Computed properties of CaAsF (Cmcm)

CaAsF was derived from BaAsF (Cmcm) by replacing Ba by Ca.

Structure relaxed by r2SCAN in our DFT code. Relaxed separately: PBEsol (our DFT code) and the machine-learned potential SevenNet-l3i5.

Computing times, on virtual CPUs of a shared AMD EPYC server
Method | k-points | One run
r2SCAN (our DFT code) | 9×9×8 | 68 s on 1 CPU
r2SCAN (VASP) | 9×9×8 | not given
PBEsol (our DFT code) | 9×9×8 | 37 s on 1 CPU
HSE06 (our DFT code) | 7×7×7 | 61 s on 4 CPUs
HSE12 (our DFT code) | 7×7×7 | 64 s on 4 CPUs
SevenNet-l3i5 | n/a | under 1 s on 1 CPU
One run is the wall time to compute the 6-atom cell from scratch, at fixed geometry with those k-points, plus any analysis of its bands, orbitals and charges, which differs between methods.

The density of states is a broadened average over interpolated bands, and can be 20% or more from the value at the Fermi level itself. A review of the runs doubts the density of states, as the k-mesh, or the interpolation on it, may be too coarse.

data_CaAsF
_symmetry_space_group_name_H-M 'Cmcm'
_symmetry_Int_Tables_number 63
_cell_length_a 3.937
_cell_length_b 13.278
_cell_length_c 4.181
_cell_angle_alpha 90
_cell_angle_beta 90
_cell_angle_gamma 90
loop_
_atom_site_label
_atom_site_fract_x
_atom_site_fract_y
_atom_site_fract_z
F1 0 0.2546 0.25
As1 0 0.5461 0.25
Ca1 0 0.1558 0.75

Formation energy (eV/atom): r2SCAN gives −2.490, PBEsol gives −2.279, SevenNet-l3i5 gives −2.264
Volume per atom (Å³): r2SCAN gives 18.21, PBEsol gives 17.82, SevenNet-l3i5 gives 18.12
Bulk modulus (GPa): SevenNet-l3i5 gives 54
Density of states at E_F (states/eV per atom): r2SCAN gives 0.11, PBEsol gives 0.12
Highest phonon at Γ (cm⁻¹): PBEsol gives 333, SevenNet-l3i5 gives 288

It has no band gap in r2SCAN, and the states at the Fermi level are mainly As p. It has none in HSE06 or HSE12 either. With 11×11×11 k-points in place of 9×9×8, r2SCAN gives a density of states at E_F of 0.14 states/eV per atom.

At 0 K, SevenNet-l3i5 finds no imaginary vibration in a supercell of 12 atoms.